Crystal record: AuSbSn (R-3m)

AuSbSn was derived from CuInSn (R-3m) by replacing In by Sb, then replacing Cu by Au.

PBEsol: plane-wave DFT (VASP), gave the structure
PET-OMat-S: machine-learned potential, relaxed for itself
r2SCAN: meta-GGA DFT (VASP), relaxed for itself
BEEF-vdW: plane-wave DFT (VASP), relaxed for itself

Computing times, on virtual CPUs of a shared Intel Xeon server
Method | k-points | One run
PBEsol (VASP) | 10×10×10 | not given
BEEF-vdW (VASP) | 10×10×10 | not given
r2SCAN (VASP) | 10×10×10 | not given
r2SCAN (GPAW) | 10×10×10 | 27 min on 8 CPUs
MVS (VASP) | 10×10×10 | not given
HSE06 (VASP) | 5×5×5 | not given
PET-OMat-S | n/a | under 1 s on 1 CPU
One run is the wall time to compute the 6-atom cell from scratch, at fixed geometry with those k-points, plus any analysis of its bands, orbitals and charges, which differs between methods.

A machine-learned potential finds that this structure, once disturbed, distorts and gains at least 28 meV per atom. Optical values are for the mean permittivity over polarisations, from direct transitions, broadened by 0.1 eV or more, and lack excitons, local fields and phonons. They have a k-mesh of their own (16×16×16), which can leave them a few per cent off. Free electrons have Gaussian fillings of 0.2 eV here, and an assumed damping of 0.1 eV. In tests on known metals, the reflectance of orange or red light was typically 5 points off, but up to 30 in coloured ones such as copper and gold. In tests on known crystals, the index and extinction at 193 nm were typically 0.1 off, and at times 0.6. BEEF-vdW is a GGA with nonlocal correlation for dispersion forces, fitted with surface chemistry in mind. The density of states is a broadened average over interpolated bands, and can be 20% or more from the value at the Fermi level itself.

data_AuSbSn
_symmetry_space_group_name_H-M 'R-3m'
_symmetry_Int_Tables_number 166
_cell_length_a 4.474
_cell_length_b 4.474
_cell_length_c 26.608
_cell_angle_alpha 90
_cell_angle_beta 90
_cell_angle_gamma 120
loop_
_atom_site_label
_atom_site_fract_x
_atom_site_fract_y
_atom_site_fract_z
Au1 0 0 0.2486
Sb1 0 0 0.3755
Sn1 0 0 0.1271

Formation energy (eV/atom): PBEsol gives −0.068, PET-OMat-S gives −0.079, r2SCAN gives 0.008, BEEF-vdW gives −0.008
Volume per atom (Å³): PBEsol gives 25.62, PET-OMat-S gives 27.44, r2SCAN gives 27.13, BEEF-vdW gives 28.29
Reflectance at 589 nm (%): PBEsol gives 74.1, r2SCAN gives 63.5, BEEF-vdW gives 70.9
Refractive index at 589 nm: PBEsol gives 2.02, r2SCAN gives 3.20, BEEF-vdW gives 2.16
Extinction coefficient at 193 nm: PBEsol gives 2.02, r2SCAN gives 2.03, BEEF-vdW gives 1.91
Density of states at E_F (states/eV per atom): PBEsol gives 0.39, r2SCAN gives 0.40, BEEF-vdW gives 0.42

It has no band gap in PBEsol. Local-orbital PBEsol in the program SIESTA has no result, as it relaxes the crystal to another structure.

At 0 K, PET-OMat-S finds almost no stiffness against one strain.